Relaxed structures: Ta3C2

Films of Ta3C2 with (11-20) faces were cut to different thicknesses. Each has the bulk's composition, and bare surfaces. The in-plane lattice was held at the bulk's, and all atoms relaxed.

Ta3C2 (R-3m), relaxed in r2SCAN:
{"group": "R-3m", "cell": {"a": 3.135, "c": 22.411}, "sites": [["C", "6c", 0, 0, 0.392], ["Ta", "3a", 0, 0, 0], ["Ta", "6c", 0, 0, 0.2207]]}

Ta3C2 (R-3m), relaxed in PBEsol:
{"group": "R-3m", "cell": {"a": 3.12, "c": 22.292}, "sites": [["C", "6c", 0, 0, 0.392], ["Ta", "3a", 0, 0, 0], ["Ta", "6c", 0, 0, 0.2208]]}

The (11-20) surface of Ta3C2 (R-3m), 6.2 Å film, relaxed in r2SCAN:
20
Lattice="7.6865 -0.0001 0 -1.2785 5.2772 0 0 0 17.6789" pbc="T T F"
C 6.17 0.626 6.499
C 0.238 4.651 6.499
Ta 2.282 1.254 6.618
Ta 4.126 4.023 6.618
Ta -0.639 2.639 6.663
Ta 0 0 8.027
Ta 4.765 1.247 8.016
C 0.866 2.022 8.01
C 5.542 3.256 8.01
Ta 1.643 4.03 8.016
C 6.181 0.617 9.669
Ta 2.282 1.391 9.663
Ta -0.639 2.639 9.652
Ta 4.126 3.886 9.663
C 0.227 4.66 9.669
Ta 0 0 11.016
Ta 4.765 1.384 11.061
Ta 1.643 3.893 11.061
C 0.878 2.012 11.18
C 5.53 3.265 11.18

The (11-20) surface of Ta3C2 (R-3m), 6.2 Å film, relaxed in PBEsol:
20
Lattice="7.6459 -0.0012 0 -1.2725 5.2524 0 0 0 17.6789" pbc="T T F"
C 6.13 0.619 6.505
C 0.244 4.632 6.505
Ta 2.265 1.267 6.625
Ta 4.108 3.984 6.625
Ta -0.636 2.626 6.671
Ta 0 0 8.038
Ta 4.745 1.229 8.028
C 0.863 2.016 8.029
C 5.51 3.235 8.029
Ta 1.629 4.022 8.028
Ta -0.636 2.626 9.641
C 6.146 0.609 9.65
Ta 2.265 1.396 9.651
Ta 4.108 3.855 9.651
C 0.227 4.642 9.65
Ta 0 0 11.008
Ta 4.745 1.358 11.054
Ta 1.629 3.893 11.054
C 0.88 2.006 11.174
C 5.493 3.245 11.174

The (11-20) surface of Ta3C2 (R-3m), 7.8 Å film, relaxed in r2SCAN:
25
Lattice="7.6865 -0.0001 0 -1.2785 5.2772 0 0 0 19.2385" pbc="T T F"
C 6.137 0.615 6.514
C 0.271 4.662 6.514
Ta 2.264 1.304 6.591
Ta 4.144 3.973 6.591
Ta -0.639 2.639 6.655
Ta 0 0 7.982
Ta 4.73 1.226 8.018
C 0.846 2.055 8.011
C 5.562 3.222 8.011
Ta 1.678 4.051 8.018
C 6.175 0.606 9.619
Ta 2.205 1.405 9.619
Ta -0.639 2.639 9.619
Ta 4.203 3.873 9.619
C 0.233 4.672 9.619
Ta 4.73 1.226 11.221
C 0.846 2.055 11.227
C 5.562 3.222 11.227
Ta 1.678 4.051 11.221
Ta 0 0 11.256
Ta 2.264 1.304 12.648
Ta -0.639 2.639 12.584
Ta 4.144 3.973 12.648
C 6.137 0.615 12.725
C 0.271 4.662 12.725

The (11-20) surface of Ta3C2 (R-3m), 7.8 Å film, relaxed in PBEsol:
25
Lattice="7.6459 -0.0012 0 -1.2725 5.2524 0 0 0 19.2385" pbc="T T F"
C 6.104 0.609 6.523
C 0.269 4.642 6.523
Ta 2.256 1.307 6.61
Ta 4.117 3.944 6.61
Ta -0.636 2.626 6.666
Ta 0 0 8
Ta 4.715 1.214 8.032
C 0.843 2.044 8.025
C 5.53 3.207 8.025
Ta 1.659 4.038 8.032
C 6.142 0.599 9.619
Ta 2.196 1.406 9.619
Ta -0.636 2.626 9.619
Ta 4.177 3.845 9.619
C 0.231 4.652 9.619
Ta 0 0 11.238
Ta 4.715 1.214 11.207
C 0.843 2.044 11.213
C 5.53 3.207 11.213
Ta 1.659 4.038 11.207
Ta 2.256 1.307 12.628
Ta -0.636 2.626 12.573
Ta 4.117 3.944 12.628
C 6.104 0.609 12.715
C 0.269 4.642 12.715

The (11-20) surface of Ta3C2 (R-3m), 9.4 Å film, relaxed in r2SCAN:
30
Lattice="7.6865 -0.0001 0 -1.2785 5.2772 0 0 0 20.7982" pbc="T T F"
C 6.138 0.613 6.513
C 0.27 4.664 6.513
Ta 2.241 1.317 6.587
Ta -0.639 2.639 6.641
Ta 4.167 3.96 6.587
Ta 0 0 8.013
Ta 4.727 1.225 8.002
C 0.849 2.052 8.02
C 5.559 3.225 8.02
Ta 1.681 4.052 8.002
C 6.186 0.593 9.603
Ta 2.236 1.418 9.63
Ta -0.639 2.639 9.577
Ta 4.172 3.859 9.63
C 0.222 4.684 9.603
Ta 0 0 11.222
Ta 4.811 1.22 11.168
C 0.861 2.045 11.195
C 5.547 3.232 11.195
Ta 1.597 4.057 11.168
C 6.198 0.586 12.778
Ta 2.321 1.413 12.796
Ta -0.639 2.639 12.785
Ta 4.087 3.864 12.796
C 0.21 4.691 12.778
Ta 0 0 14.157
Ta 4.806 1.321 14.211
Ta 1.602 3.956 14.211
C 0.909 2.025 14.285
C 5.499 3.252 14.285

The (11-20) surface of Ta3C2 (R-3m), 9.4 Å film, relaxed in PBEsol:
30
Lattice="7.6459 -0.0012 0 -1.2725 5.2524 0 0 0 20.7982" pbc="T T F"
C 6.105 0.609 6.522
C 0.269 4.642 6.522
Ta 2.237 1.312 6.611
Ta 4.137 3.939 6.611
Ta -0.636 2.626 6.659
Ta 0 0 8.03
Ta 4.713 1.214 8.026
C 0.846 2.041 8.036
C 5.527 3.21 8.036
Ta 1.66 4.037 8.026
C 6.154 0.587 9.605
Ta 2.223 1.418 9.631
Ta -0.636 2.626 9.589
Ta 4.151 3.834 9.631
C 0.219 4.664 9.605
Ta 0 0 11.209
Ta 4.787 1.207 11.168
C 0.856 2.038 11.194
C 5.518 3.213 11.194
Ta 1.586 4.044 11.168
C 6.164 0.584 12.762
Ta 2.297 1.411 12.773
Ta -0.636 2.626 12.769
Ta 4.077 3.84 12.773
C 0.21 4.668 12.762
Ta 0 0 14.139
Ta 4.773 1.313 14.188
Ta 1.6 3.939 14.188
C 0.905 2.016 14.276
C 5.468 3.235 14.276

The (11-20) surface of Ta3C2 (R-3m), 10.9 Å film, relaxed in r2SCAN:
35
Lattice="7.6865 -0.0001 0 -1.2785 5.2772 0 0 0 22.3578" pbc="T T F"
C 6.145 0.614 6.505
C 0.263 4.663 6.505
Ta 2.254 1.31 6.594
Ta -0.639 2.639 6.64
Ta 4.154 3.967 6.594
Ta 0 0 7.993
Ta 4.743 1.222 8.004
C 0.847 2.054 8.01
C 5.561 3.223 8.01
Ta 1.665 4.055 8.004
C 6.183 0.591 9.61
Ta 2.231 1.426 9.616
Ta -0.639 2.639 9.597
Ta 4.177 3.851 9.616
C 0.225 4.686 9.61
Ta 0 0 11.179
Ta 4.782 1.205 11.179
C 0.849 2.064 11.179
C 5.559 3.213 11.179
Ta 1.626 4.072 11.179
C 6.183 0.591 12.748
Ta 2.231 1.426 12.742
Ta 4.177 3.851 12.742
C 0.225 4.686 12.748
Ta -0.639 2.639 12.76
C 0.847 2.054 14.348
C 5.561 3.223 14.348
Ta 0 0 14.365
Ta 4.743 1.222 14.354
Ta 1.665 4.055 14.354
Ta -0.639 2.639 15.718
Ta 2.254 1.31 15.764
Ta 4.154 3.967 15.764
C 6.145 0.614 15.853
C 0.263 4.663 15.853

The (11-20) surface of Ta3C2 (R-3m), 10.9 Å film, relaxed in PBEsol:
35
Lattice="7.6459 -0.0012 0 -1.2725 5.2524 0 0 0 22.3578" pbc="T T F"
C 6.11 0.609 6.517
C 0.263 4.642 6.517
Ta 2.244 1.307 6.617
Ta 4.129 3.944 6.617
Ta -0.636 2.626 6.658
Ta 0 0 8.02
Ta 4.727 1.212 8.03
C 0.845 2.042 8.03
C 5.529 3.209 8.03
Ta 1.647 4.04 8.03
C 6.149 0.586 9.613
Ta 2.218 1.425 9.625
Ta -0.636 2.626 9.606
Ta 4.156 3.827 9.625
C 0.224 4.665 9.613
Ta 0 0 11.179
Ta 4.763 1.193 11.179
C 0.843 2.057 11.179
C 5.53 3.194 11.179
Ta 1.61 4.058 11.179
C 6.149 0.586 12.745
Ta 2.218 1.425 12.733
Ta 4.156 3.827 12.733
C 0.224 4.665 12.745
Ta -0.636 2.626 12.751
Ta 0 0 14.338
Ta 4.727 1.212 14.328
C 0.845 2.042 14.328
C 5.529 3.209 14.328
Ta 1.647 4.04 14.328
Ta 2.244 1.307 15.741
Ta -0.636 2.626 15.7
Ta 4.129 3.944 15.741
C 6.11 0.609 15.841
C 0.263 4.642 15.841
